Crystal record: Sc3Cd2AgSn3 (Amm2)

This crystal was modelled from ScAgSn (P-62m) by replacing 66.7% of the Ag by Cd in an ordered pattern.

Method
VASP relaxed the cell in PBEsol, with PBE PAW potentials (Sc_sv, Ag, Cd, Sn_d), a 450 eV cutoff, Gaussian smearing of 0.1 eV. A copy was also relaxed with the machine-learned potential SevenNet-0.

Computing times, on virtual CPUs of a shared server
Method | k-points | One run
PBEsol (VASP) | 5×5×7 | 3 min on 2 CPUs
SevenNet-0 | n/a | under 1 s on 1 CPU
One run is the wall time to compute the 9-atom cell from scratch, at fixed geometry with those k-points, plus any analysis of its bands, orbitals and charges, which differs between methods.

The density of states is a broadened average over interpolated bands, and can be 20% or more from the value at the Fermi level itself. The orbitals' densities at the program's own Fermi level add up to more than the PBEsol density of states. Two such values in three are over 10% too low, and some by half.

Structure
The crystal is orthorhombic (Amm2). Its primitive cell in POSCAR format:
Sc3Cd2AgSn3
1.0
7.3741 -0.1396 0
-3.808 6.3164 0
0 0 4.2658
Sc Cd Ag Sn
3 2 1 3
Direct
0.5917 0.0039 0
0.0039 0.5917 0
0.4199 0.4199 0
0.2472 0.9878 0.5
0.9878 0.2472 0.5
0.7474 0.7474 0.5
0.342 0.6664 0.5
0.6664 0.342 0.5
0.9939 0.9939 0

Properties
Method | Formation energy (eV/atom) | Volume per atom (Å³) | Bulk modulus (GPa) | Density of states within 0.4 eV of E_F (states/eV per atom)
PBEsol | −0.410 | 21.82 | n/a | 0.69
SevenNet-0 | −0.429 | 22.96 | 67 | n/a

It has no band gap in PBEsol, and the states at the Fermi level are mainly Sc d.

Stability
At 0 K, SevenNet-0 finds no imaginary vibration in a supercell of 18 atoms. Its PBEsol energy of mixing from ScAgSn and ScCdSn in the P-62m structure is +4 meV/atom.